Relaxed structures: Fe2MnNiB4

In Fe2MnNiB4, every Mn atom was replaced by Pd or Pt. Each began in the structure of Fe2MnNiB4, and the atoms and the lattice relaxed within its symmetry.

Fe2MnNiB4 (Pm), spin-polarized, relaxed in PBEsol (VASP):
{"group": "Pm", "cell": {"a": 3.981, "b": 2.956, "c": 5.307, "beta": 90.36}, "sites": [["B", "1a", 0.3676, 0, 0.4687], ["B", "1a", 0.6299, 0, 0.963], ["B", "1b", 0.132, 0.5, 0.5368], ["B", "1b", 0.8664, 0.5, 0.0308], ["Fe", "1b", 0.3723, 0.5, 0.1842], ["Fe", "1b", 0.6277, 0.5, 0.6692], ["Mn", "1a", 0.8735, 0, 0.3199], ["Ni", "1a", 0.1306, 0, 0.8273]]}
